Mg2Cd4Se4TeS (Cm)

Mg2Cd4Se4TeS was derived from MgZn2Se2Te (Imm2; itself made from ZnSe by substitution) by replacing 50% of the Te by S in an ordered pattern, then replacing Zn by Cd.

The geometry is from PBEsol (VASP, 500 eV cutoff) under symmetry constraints. Single-point runs followed with the hybrid HSE06 (VASP). Values from the machine-learned potential PET-OMat-S follow a separate relaxation.

Computing times, on virtual CPUs of a shared Intel Xeon server
Method | k-points | One run
PBEsol (VASP) | 4×4×4 | not given
r2SCAN (GPAW) | 4×4×4 | 7.9 min on 8 CPUs
HSE06 (VASP) | 2×2×2 | not given
M06-SX (VASP) | 2×2×2 | not given
PET-OMat-S | n/a | under 1 s on 1 CPU
One run is the wall time to compute the 12-atom cell from scratch, at fixed geometry with those k-points, plus any analysis of its bands, orbitals and charges, which differs between methods. Semilocal runs correct the energies, forces and stresses of HSE06 (VASP) and M06-SX (VASP) for a coarse k-mesh, and a single run's time leaves them out.

Spin-orbit coupling is left out of the properties listed below, though the crystal holds Te. The formation energy's elemental references include the S8 molecule. The HSE06 k-mesh is coarse, which can put its gap about 0.1 eV off.

data_Mg2Cd4Se4TeS
_symmetry_space_group_name_H-M 'Cm'
_symmetry_Int_Tables_number 8
_cell_length_a 7.423
_cell_length_b 12.865
_cell_length_c 7.421
_cell_angle_alpha 90
_cell_angle_beta 109.05
_cell_angle_gamma 90
loop_
_atom_site_label
_atom_site_fract_x
_atom_site_fract_y
_atom_site_fract_z
Mg1 0.0198 0 0.0249
Mg2 0.4769 0 0.4767
Cd1 0.0035 0.174 0.4972
Cd2 0.4987 0.1603 0.0019
Se1 0.3773 0.1605 0.6242
Se2 0.3777 0.3331 0.1212
S1 0.3707 0 0.1272
Te1 0.868 0 0.6321

Property | PBEsol | HSE06 | PET-OMat-S
Band gap (eV) | 0.96 | 2.01 | n/a
Formation energy (eV/atom) | −0.740 | n/a | −0.794
Volume per atom (Å³) | 27.91 | n/a | 29.25
Bulk modulus (GPa) | n/a | n/a | 44
Harmonic-mean electron mass (m_e) | 0.111 | 0.158 | n/a
Harmonic-mean hole mass (m_e) | 0.29 | 0.40 | n/a

In PBEsol the gap is direct; the valence edge is mainly Se p and Te p; the conduction edge is mainly Cd s and Se s.

At 0 K, PET-OMat-S finds no imaginary vibration at the zone centre.